Relaxed structures: HgZn2O3

Films of HgZn2O3 with (010) faces were cut to different thicknesses. Each has the bulk's composition, and bare surfaces. Indices refer to the conventional cell of the ordered crystal (Fdd2). The in-plane lattice was held at the bulk's, and all atoms relaxed.

The (010) surface of HgZn2O3 (Fdd2), 5.1 Å film, relaxed in r2SCAN:
12
Lattice="5.7608 0.0104 0 -1.7962 5.4736 0 0 0 16.515" pbc="T T F"
Hg 2.286 0.435 6.413
O 3.122 2.221 6.606
O -0.944 4.555 6.606
Zn -0.873 2.719 6.909
O 0.345 1.838 7.97
Zn 2.016 2.718 8.258
Zn -1.762 5.449 8.258
O 2.327 4.58 8.545
Zn 1.109 5.461 9.606
O 2.834 1.823 9.909
O -0.656 4.953 9.909
Hg 4.269 3.177 10.102

The (010) surface of HgZn2O3 (Fdd2), 5.1 Å film, relaxed in PBEsol:
12
Lattice="5.7562 0.0001 0 -1.8046 5.466 0 0 0 16.515" pbc="T T F"
Hg 2.285 0.429 6.433
O 3.115 2.216 6.595
O -0.956 4.546 6.595
Zn -0.88 2.717 6.939
O 0.337 1.837 7.996
Zn 2.02 2.701 8.258
Zn -1.76 5.434 8.258
O 2.313 4.57 8.519
Zn 1.096 5.45 9.576
O 2.824 1.813 9.92
O -0.665 4.949 9.92
Hg 4.261 3.162 10.082

The (010) surface of HgZn2O3 (Fdd2), 10.2 Å film, relaxed in r2SCAN:
24
Lattice="5.7608 0.0104 0 -1.7962 5.4736 0 0 0 21.6085" pbc="T T F"
Hg 2.241 0.39 6.545
O 3.042 2.221 6.497
O -0.99 4.511 6.808
Zn 4.782 2.657 6.96
O 0.292 1.864 8.088
Zn 2.03 2.861 8.128
O 2.053 4.745 8.411
Zn 3.858 5.395 8.356
O 2.972 1.977 9.652
Zn 2.875 0.03 9.905
O -0.847 5.025 10.008
Hg -0.678 2.788 10.052
Hg 2.202 2.793 11.556
O 2.033 5.03 11.6
Zn -0.006 0.025 11.703
O 0.091 1.972 11.956
O -0.827 4.739 13.197
Zn 0.978 5.39 13.252
O 3.173 1.869 13.521
Zn -0.85 2.856 13.48
Zn 1.901 2.652 14.649
O 1.891 4.516 14.801
Hg 5.122 0.395 15.063
O 0.161 2.216 15.112

The (010) surface of HgZn2O3 (Fdd2), 10.2 Å film, relaxed in PBEsol:
24
Lattice="5.7562 0.0001 0 -1.8046 5.466 0 0 0 21.6085" pbc="T T F"
O 3.04 2.218 6.505
Hg 2.245 0.39 6.575
O -1.006 4.515 6.794
Zn 4.771 2.657 7.003
O 0.291 1.861 8.11
Zn 2.028 2.849 8.139
O 2.041 4.735 8.403
Zn 3.849 5.374 8.358
O 2.967 1.959 9.658
Zn 2.875 0.012 9.908
O -0.854 5.008 10.009
Hg -0.695 2.779 10.063
Hg 2.183 2.78 11.545
O 2.024 5.008 11.6
Zn -0.003 0.012 11.701
O 0.089 1.959 11.95
O -0.837 4.735 13.205
Zn 0.971 5.374 13.25
O 3.169 1.861 13.499
Zn -0.85 2.849 13.469
Zn 1.893 2.656 14.606
O 1.872 4.515 14.814
Hg 5.123 0.39 15.033
O 0.162 2.218 15.104

The (010) surface of HgZn2O3 (Fdd2), 15.3 Å film, relaxed in r2SCAN:
36
Lattice="5.7608 0.0104 0 -1.7962 5.4736 0 0 0 26.702" pbc="T T F"
Hg 2.22 0.399 6.541
O 3.004 2.236 6.512
O -1.012 4.514 6.768
Zn 4.762 2.663 6.905
O 0.267 1.842 8.019
Zn 1.989 2.865 8.15
Zn 3.834 5.381 8.327
O 2.027 4.75 8.444
O 2.865 1.978 9.695
Hg -0.762 2.745 9.945
Zn 2.852 0.029 9.951
O -0.863 4.983 9.973
Hg 2.154 2.8 11.648
Zn 3.955 5.463 11.648
O 2.008 5.06 11.668
O 0.038 1.918 11.818
O -0.761 4.681 13.135
Zn 2.847 0.029 13.351
Zn -0.861 2.71 13.351
O 3.06 2.008 13.567
O 0.173 2.104 14.884
O 1.771 4.733 15.034
Zn 2 2.757 15.054
Hg 3.963 5.303 15.054
O 2.741 2.01 16.729
Zn 2.849 0.024 16.751
Hg 4.897 2.616 16.757
O -0.794 4.875 17.007
O 2.072 4.812 18.258
Zn 2.039 2.898 18.375
Zn 3.85 5.439 18.552
O 0.317 1.911 18.683
Zn -0.849 2.859 19.797
O 3.139 2.298 19.934
Hg 2.299 0.509 20.161
O -0.996 4.662 20.19

The (010) surface of HgZn2O3 (Fdd2), 15.3 Å film, relaxed in PBEsol:
36
Lattice="5.7562 0.0001 0 -1.8046 5.466 0 0 0 26.702" pbc="T T F"
O 3.001 2.235 6.53
Hg 2.219 0.403 6.577
O -1.031 4.522 6.761
Zn 4.75 2.666 6.961
O 0.266 1.842 8.05
Zn 1.988 2.857 8.172
Zn 3.824 5.362 8.337
O 2.012 4.745 8.441
O 2.862 1.965 9.712
Zn 2.854 0.017 9.958
Hg -0.773 2.74 9.968
O -0.869 4.97 9.979
Hg 2.148 2.791 11.654
O 2 5.041 11.67
Zn 3.946 5.438 11.652
O 0.042 1.911 11.823
O -0.766 4.672 13.138
Zn 2.849 0.021 13.351
Zn -0.864 2.705 13.351
O 3.055 1.996 13.564
O 0.175 2.094 14.879
O 1.768 4.719 15.032
Hg 3.95 5.285 15.048
Zn 2 2.747 15.05
Zn 2.854 0.018 16.743
O 2.741 2 16.723
Hg 4.888 2.608 16.734
O -0.798 4.866 16.99
O 2.053 4.801 18.261
Zn 2.035 2.887 18.365
Zn 3.838 5.416 18.53
O 0.31 1.903 18.652
Zn -0.871 2.853 19.741
O 3.115 2.294 19.941
Hg 2.289 0.499 20.125
O -1.011 4.649 20.172
